V6WO12 (R-3)

This crystal was derived from Ga6WO12 (R-3; itself made from In6WO12 by substitution) by replacing Ga by V.

VASP relaxed the cell in r2SCAN, with PBE PAW potentials (O, V_sv, W_sv), a 520 eV cutoff, Gaussian smearing of 0.1 eV. A copy was also relaxed with PBEsol (VASP) and the machine-learned potential MACE-MPA-0.

Computing times, on virtual CPUs of a shared Intel Xeon server
Method | k-points | One run
r2SCAN (VASP) | 6×6×6 | 5.8 min on 16 CPUs
PBEsol (VASP) | 6×6×6 | 3 min on 12 CPUs
LAK (VASP) | 6×6×6 | 8.6 min on 16 CPUs
HSE06 (VASP) | 3×3×3 | 32 min on 16 CPUs
MACE-MPA-0 | n/a | under 1 s on 1 CPU
One run is the wall time to compute the 19-atom cell from scratch, at fixed geometry with those k-points, plus any analysis of its bands, orbitals and charges, which differs between methods.

r2SCAN often misses the gap of magnetic compounds like this one. The density of states is a broadened average over interpolated bands, and can be 20% or more from the value at the Fermi level itself. Bulk V6WO12 was computed with parallel spins. At its relaxed geometry under PBEsol, one antiparallel start ends about 85 meV per magnetic atom higher, and no other order was tried.

{"space_group": "R-3 (No. 148, hexagonal axes)", "abc_angstrom": [8.954, 8.954, 8.305], "angles": [90, 90, 120], "sites": [["O", "18f", 0.1863, 0.2126, 0.3911], ["O", "18f", 0.1915, 0.0155, 0.1243], ["V", "18f", 0.1182, 0.4195, 0.0275], ["W", "3a", 0, 0, 0]]}

At 0 K, MACE-MPA-0 finds no imaginary vibration at the zone centre.

Formation energy (eV/atom): r2SCAN gives −2.572, PBEsol gives −2.258
Spin moment per atom (μB): r2SCAN gives 0.63, PBEsol gives 0.63
Volume per atom (Å³): r2SCAN gives 10.12, PBEsol gives 9.92, MACE-MPA-0 gives 10.65
Bulk modulus (GPa): MACE-MPA-0 gives 147
Density of states within 0.4 eV of E_F (states/eV per atom): r2SCAN gives 0.30, PBEsol gives 0.60

It has no band gap in r2SCAN, and the states at the Fermi level are mainly V d.